Relaxed structures: NbPd5

The amount of Pt in NbPd5 was varied, by putting it in place of one Pd atom (site 2 of 3) in cells of 36, 24 and 6 atoms. In each cell the atoms and the lattice relaxed.

NbPd5 (C2/m), relaxed in r2SCAN (our DFT code):
{"group": "C2/m", "cell": {"a": 4.827, "b": 8.362, "c": 4.783, "beta": 109.45}, "sites": [["Nb", "2a", 0, 0, 0], ["Pd", "2d", 0, 0.5, 0.5], ["Pd", "4g", 0, 0.3341, 0], ["Pd", "4h", 0, 0.1644, 0.5]]}

NbPd5 (C2/m), relaxed in PBEsol (our DFT code):
{"group": "C2/m", "cell": {"a": 4.792, "b": 8.297, "c": 4.754, "beta": 109.5}, "sites": [["Nb", "2a", 0, 0, 0], ["Pd", "2d", 0, 0.5, 0.5], ["Pd", "4g", 0, 0.3341, 0], ["Pd", "4h", 0, 0.1648, 0.5]]}

NbPd5 (C2/m), relaxed in optB88-vdW (VASP):
{"group": "C2/m", "cell": {"a": 4.863, "b": 8.425, "c": 4.823, "beta": 109.46}, "sites": [["Nb", "2a", 0, 0, 0], ["Pd", "2d", 0, 0.5, 0.5], ["Pd", "4g", 0, 0.3341, 0], ["Pd", "4h", 0, 0.1646, 0.5]]}

NbPd5 (C2/m), relaxed in HSE06 (our DFT code):
{"group": "C2/m", "cell": {"a": 4.827, "b": 8.351, "c": 4.765, "beta": 109.6}, "sites": [["Nb", "2a", 0, 0, 0], ["Pd", "2d", 0, 0.5, 0.5], ["Pd", "4g", 0, 0.334, 0], ["Pd", "4h", 0, 0.1636, 0.5]]}

Pt substituting for Pd (site 2 of 3) in NbPd5 (C2/m), 3.33% Pt, relaxed in r2SCAN (our DFT code):
36
Lattice="0 8.3626 0 7.24 4.1813 -0.0066 0.7679 -4.1813 -9.0298" pbc="T T T"
Pd 5.594 -1.383 -9.029
Nb 5.57 4.167 -9.032
Pd 7.994 5.565 -9.033
Pd 2.388 -1.37 -6.778
Pd 4.801 -0.002 -6.774
Pd 2.375 1.373 -6.76
Pd 7.22 1.373 -6.785
Pd 4.801 2.798 -6.768
Pd 2.398 4.185 -6.766
Pd 7.21 4.176 -6.781
Pd 4.805 5.556 -6.776
Pd 7.21 6.989 -6.77
Nb 1.589 -0.002 -4.521
Pd 4.001 1.386 -4.51
Pd 1.588 2.794 -4.509
Pd 6.417 2.787 -4.52
Nb 4.005 4.179 -4.514
Pd 1.594 5.567 -4.524
Pd 6.417 5.561 -4.52
Pd 4.007 6.976 -4.526
Nb 6.417 8.368 -4.52
Pd 0.789 1.375 -2.258
Pd 3.207 2.811 -2.257
Pd 0.794 4.179 -2.26
Pd 5.625 4.176 -2.26
Pd 3.22 5.555 -2.274
Pd 0.794 6.979 -2.266
Pd 5.624 6.989 -2.27
Pd 3.197 8.366 -2.268
Pd 5.614 9.736 -2.256
Pd 2.413 1.403 -0.002
Pd 0.001 2.798 -0.005
Nb 2.413 4.226 -0.002
Pd 4.841 5.565 -0.008
Pt 2.413 6.976 -0.002
Nb 0.025 8.348 -0.002

Pt substituting for Pd (site 2 of 3) in NbPd5 (C2/m), 3.33% Pt, relaxed in PBEsol (our DFT code):
36
Lattice="0 8.2962 0 7.1877 4.1481 -0.013 0.7704 -4.1481 -8.9721" pbc="T T T"
Pd 5.562 -1.373 -8.977
Pd 7.946 5.521 -8.983
Pd 2.375 -1.364 -6.734
Pd 4.772 -0.002 -6.735
Pd 2.367 1.366 -6.723
Pd 7.172 1.367 -6.745
Pd 4.771 2.774 -6.731
Pd 7.164 4.144 -6.743
Pd 2.384 4.151 -6.727
Pd 4.775 5.516 -6.736
Pd 7.165 6.93 -6.736
Nb 1.582 -0.001 -4.491
Pd 3.977 1.374 -4.487
Pd 1.581 2.771 -4.484
Pd 6.375 2.767 -4.497
Nb 3.98 4.147 -4.49
Pd 1.586 5.522 -4.494
Pd 6.375 5.52 -4.497
Pd 3.981 6.919 -4.497
Nb 6.375 8.301 -4.497
Pd 5.586 4.144 -2.251
Pd 3.196 5.514 -2.258
Pd 0.791 6.922 -2.25
Pd 5.585 6.93 -2.258
Pd 3.178 8.299 -2.254
Pd 0.787 1.368 -2.245
Pd 3.187 2.784 -2.247
Pd 0.79 4.146 -2.246
Pd 5.578 9.663 -2.249
Pd 2.396 1.391 -0.004
Pd 0.001 2.775 -0.003
Nb 2.396 4.179 -0.004
Pd 4.804 5.521 -0.011
Pt 2.396 6.921 -0.004
Nb 0.017 8.287 -0.001
Nb 4.775 8.287 -0.008

Pt substituting for Pd (site 2 of 3) in NbPd5 (C2/m), 3.33% Pt, relaxed in HSE06 (our DFT code):
36
Lattice="0 8.353 0 7.2362 4.1765 -0.0098 0.7716 -4.1765 -8.9892" pbc="T T T"
Pd 5.595 -1.38 -8.99
Nb 5.566 4.159 -8.992
Pd 7.996 5.562 -8.995
Pd 7.222 1.365 -6.76
Pd 7.21 4.17 -6.753
Pd 2.39 -1.362 -6.748
Pd 4.803 -0.001 -6.745
Pd 2.376 1.367 -6.729
Pd 4.802 2.8 -6.739
Pd 2.402 4.179 -6.735
Pd 4.806 5.542 -6.749
Pd 7.21 6.987 -6.74
Nb 1.591 -0.002 -4.501
Pd 4 1.384 -4.49
Pd 1.588 2.791 -4.487
Pd 6.416 2.779 -4.503
Nb 4.005 4.175 -4.494
Pd 1.596 5.561 -4.505
Pd 6.416 5.552 -4.503
Pd 4.008 6.967 -4.509
Nb 6.416 8.36 -4.503
Pd 0.793 4.175 -2.25
Pd 5.622 4.17 -2.253
Pd 3.22 5.544 -2.267
Pd 0.794 6.976 -2.256
Pd 5.622 6.987 -2.265
Pd 3.193 8.355 -2.261
Pd 0.789 1.366 -2.247
Pd 3.206 2.815 -2.247
Pd 5.61 9.718 -2.246
Pd 2.412 1.399 -0.003
Pd 0.001 2.796 -0.006
Nb 2.412 4.234 -0.003
Pd 4.836 5.562 -0.011
Pt 2.412 6.968 -0.003
Nb 0.03 8.336 -0.003

Pt substituting for Pd (site 2 of 3) in NbPd5 (C2/m), 5% Pt, relaxed in r2SCAN (our DFT code):
24
Lattice="4.0008 4.1835 -4.5185 4.0008 -4.1835 -4.5185 -5.6488 -4.1835 -4.5132" pbc="T T T"
Pd 1.569 -2.811 -11.309
Nb 0.764 -4.142 -9.033
Pd 3.193 -2.801 -9.041
Pt 0.764 -1.392 -9.033
Pd 5.589 -1.384 -9.036
Nb -1.625 -0.01 -9.035
Nb 3.154 -0.01 -9.031
Pd -0.026 -5.552 -6.78
Pd -2.452 -4.183 -6.779
Pd 2.385 -4.187 -6.771
Pd -0.04 -2.811 -6.757
Pd 4.794 -2.809 -6.78
Pd -2.447 -1.369 -6.767
Pd 2.382 -1.384 -6.769
Pd -0.02 0 -6.769
Pd 4.793 -0.004 -6.782
Pd 2.383 1.375 -6.773
Pd -3.236 -2.786 -4.515
Pd 1.588 -2.796 -4.517
Pd -0.829 -1.386 -4.509
Pd 4.006 -1.386 -4.525
Nb 1.588 -0.006 -4.517
Pd 3.984 1.382 -4.511
Pd 0.795 -1.384 -2.265

Pt substituting for Pd (site 2 of 3) in NbPd5 (C2/m), 5% Pt, relaxed in PBEsol (our DFT code):
24
Lattice="3.9768 4.1504 -4.492 3.9768 -4.1504 -4.492 -5.6051 -4.1504 -4.478" pbc="T T T"
Pd 1.565 -2.784 -11.23
Nb 0.767 -4.12 -8.974
Pd 3.177 -2.779 -8.983
Pt 0.767 -1.38 -8.974
Pd 5.558 -1.374 -8.981
Nb -1.612 -0.007 -8.973
Nb 3.147 -0.007 -8.974
Pd -0.02 -5.513 -6.733
Pd 2.374 -4.154 -6.73
Pd -2.426 -4.15 -6.729
Pd -0.031 -2.784 -6.717
Pd 4.767 -2.782 -6.739
Pd -2.422 -1.363 -6.722
Pd 2.372 -1.375 -6.728
Pd -0.016 0.001 -6.726
Pd 4.766 -0.004 -6.739
Pd 2.372 1.368 -6.73
Pd -3.21 -2.763 -4.482
Pd 1.581 -2.773 -4.489
Pd -0.818 -1.377 -4.48
Pd 3.98 -1.377 -4.497
Nb 1.581 -0.004 -4.489
Pd 3.962 1.371 -4.486
Pd 0.791 -1.375 -2.249

Pt substituting for Pd (site 2 of 3) in NbPd5 (C2/m), 5% Pt, relaxed in HSE06 (our DFT code):
24
Lattice="4.0015 4.178 -4.5008 4.0015 -4.178 -4.5008 -5.6429 -4.178 -4.4894" pbc="T T T"
Pd 1.577 -2.812 -11.261
Nb 0.77 -4.128 -8.993
Pd 3.196 -2.796 -9.004
Pt 0.77 -1.391 -8.993
Pd 5.592 -1.383 -8.999
Nb -1.614 -0.012 -8.994
Nb 3.153 -0.012 -8.992
Pd -0.022 -5.539 -6.75
Pd 4.797 -2.812 -6.753
Pd 4.795 -0.003 -6.755
Pd -2.448 -4.18 -6.747
Pd 2.387 -4.181 -6.742
Pd -0.037 -2.812 -6.725
Pd -2.44 -1.361 -6.735
Pd 2.386 -1.377 -6.741
Pd -0.014 -0.002 -6.738
Pd 2.385 1.366 -6.744
Pd -3.232 -2.786 -4.492
Pd 1.59 -2.791 -4.498
Pd -0.827 -1.383 -4.487
Pd 4.007 -1.383 -4.508
Nb 1.59 -0.006 -4.498
Pd 3.986 1.382 -4.493
Pd 0.795 -1.377 -2.255

Pt substituting for Pd (site 2 of 3) in NbPd5 (C2/m), 20% Pt, relaxed in r2SCAN (our DFT code):
6
Lattice="1.5912 0 -4.5277 -2.4134 -4.1877 0.0025 -2.4134 4.1877 0.0025" pbc="T T T"
Pd -1.618 -2.816 -2.261
Pd -1.618 -0.007 -2.261
Pd -1.618 2.805 -2.261
Nb -2.413 -4.17 0.002
Pt -2.413 -1.388 0.002
Pd -2.413 1.388 0.002

Pt substituting for Pd (site 2 of 3) in NbPd5 (C2/m), 20% Pt, relaxed in PBEsol (our DFT code):
6
Lattice="1.5826 0 -4.497 -2.397 -4.1573 0.0036 -2.397 4.1573 0.0036" pbc="T T T"
Pd -1.606 -2.789 -2.245
Pd -1.606 -0.006 -2.245
Pd -1.606 2.783 -2.245
Nb -2.397 -4.144 0.004
Pt -2.397 -1.378 0.004
Pd -2.397 1.378 0.004

Pt substituting for Pd (site 2 of 3) in NbPd5 (C2/m), 20% Pt, relaxed in optB88-vdW (VASP):
6
Lattice="1.6045 0 -4.5649 -2.4328 -4.2213 0.0028 -2.4328 4.2213 0.0028" pbc="T T T"
Pd -1.631 -2.837 -2.28
Pd -1.631 -0.005 -2.28
Pd -1.631 2.826 -2.28
Nb -2.433 -4.206 0.003
Pt -2.433 -1.399 0.003
Pd -2.433 1.4 0.003

Pt substituting for Pd (site 2 of 3) in NbPd5 (C2/m), 20% Pt, relaxed in HSE06 (our DFT code):
6
Lattice="1.5945 0 -4.509 -2.4112 -4.1792 0.005 -2.4112 4.1792 0.005" pbc="T T T"
Pd -1.614 -2.816 -2.25
Pd -1.614 -0.01 -2.25
Pd -1.614 2.803 -2.25
Nb -2.411 -4.155 0.005
Pt -2.411 -1.385 0.005
Pd -2.411 1.384 0.005
